Relaxed structures: ThFe2Ge2

In ThFe2Ge2, one Ge atom in 10 was replaced by Si, In or Bi. All runs used one cell of 25 atoms, in which the atoms and the lattice relaxed.

ThFe2Ge2 (I4/mmm), relaxed in r2SCAN:
{"group": "I4/mmm", "cell": {"a": 4.114, "c": 9.763}, "sites": [["Fe", "4d", 0, 0.5, 0.25], ["Ge", "4e", 0, 0, 0.362], ["Th", "2a", 0, 0, 0]]}

Si substituting for Ge in ThFe2Ge2 (I4/mmm), 1 in 10, relaxed in r2SCAN:
{"group": "I4", "cell": {"a": 9.18, "c": 9.746}, "sites": [["Fe", "4b", 0, 0.5, 0.4495], ["Fe", "8c", 0.0986, 0.197, 0.9466], ["Fe", "8c", 0.0995, 0.1995, 0.451], ["Ge", "2a", 0, 0, 0.5673], ["Ge", "8c", 0.0996, 0.7006, 0.0613], ["Ge", "8c", 0.1001, 0.7006, 0.338], ["Si", "2a", 0, 0, 0.8429], ["Th", "2a", 0, 0, 0.1988], ["Th", "8c", 0.0994, 0.7016, 0.7011]]}

In substituting for Ge in ThFe2Ge2 (I4/mmm), 1 in 10, relaxed in r2SCAN:
{"group": "I4", "cell": {"a": 9.274, "c": 9.806}, "sites": [["Fe", "4b", 0, 0.5, 0.4495], ["Fe", "8c", 0.0999, 0.1991, 0.4464], ["Fe", "8c", 0.1039, 0.2102, 0.9612], ["Ge", "2a", 0, 0, 0.5552], ["Ge", "8c", 0.0998, 0.6994, 0.3378], ["Ge", "8c", 0.1029, 0.697, 0.0616], ["In", "2a", 0, 0, 0.8334], ["Th", "2a", 0, 0, 0.1961], ["Th", "8c", 0.1026, 0.694, 0.697]]}

Bi substituting for Ge in ThFe2Ge2 (I4/mmm), 1 in 10, relaxed in r2SCAN:
{"group": "I4", "cell": {"a": 9.27, "c": 9.903}, "sites": [["Bi", "2a", 0, 0, 0.83], ["Fe", "4b", 0, 0.5, 0.4511], ["Fe", "8c", 0.1012, 0.2012, 0.4452], ["Fe", "8c", 0.1035, 0.2084, 0.9634], ["Ge", "2a", 0, 0, 0.5442], ["Ge", "8c", 0.1008, 0.6976, 0.3381], ["Ge", "8c", 0.1028, 0.6965, 0.0645], ["Th", "2a", 0, 0, 0.2019], ["Th", "8c", 0.1033, 0.6915, 0.6942]]}
